Relaxed structures: NaTiNBr

Biaxial strain was applied to NaTiNBr in the (0001) plane. Positive strain is tensile. Indices refer to the conventional cell of the ordered crystal (R3m). The atoms and the rest of the lattice relaxed, so that the only stress is the imposed one.

NaTiNBr (R3m), -1.5% biaxial strain in the (0001) plane, spin-polarized, relaxed in PBEsol (GPAW):
{"group": "R3m", "cell": {"a": 3.26, "c": 20.143}, "sites": [["Br", "3a", 0, 0, 0.2404], ["N", "3a", 0, 0, 0.7694], ["Na", "3a", 0, 0, 0.0185], ["Ti", "3a", 0, 0, 0.4717]]}

NaTiNBr (R3m), +1.5% biaxial strain in the (0001) plane, spin-polarized, relaxed in PBEsol (GPAW):
{"group": "R3m", "cell": {"a": 3.359, "c": 19.87}, "sites": [["Br", "3a", 0, 0, 0.7597], ["N", "3a", 0, 0, 0.2289], ["Na", "3a", 0, 0, 0.9822], ["Ti", "3a", 0, 0, 0.5292]]}

NaTiNBr (R3m), +3% biaxial strain in the (0001) plane, spin-polarized, relaxed in PBEsol (GPAW):
{"group": "R3m", "cell": {"a": 3.409, "c": 19.749}, "sites": [["Br", "3a", 0, 0, 0.2402], ["N", "3a", 0, 0, 0.7719], ["Na", "3a", 0, 0, 0.0174], ["Ti", "3a", 0, 0, 0.4704]]}

NaTiNBr (R3m), +3% biaxial strain in the (0001) plane, other dimensions held, spin-polarized, relaxed in PBEsol (GPAW):
{"group": "R3m", "cell": {"a": 3.409, "c": 20.002}, "sites": [["Br", "3a", 0, 0, 0.2397], ["N", "3a", 0, 0, 0.7723], ["Na", "3a", 0, 0, 0.0176], ["Ti", "3a", 0, 0, 0.4704]]}
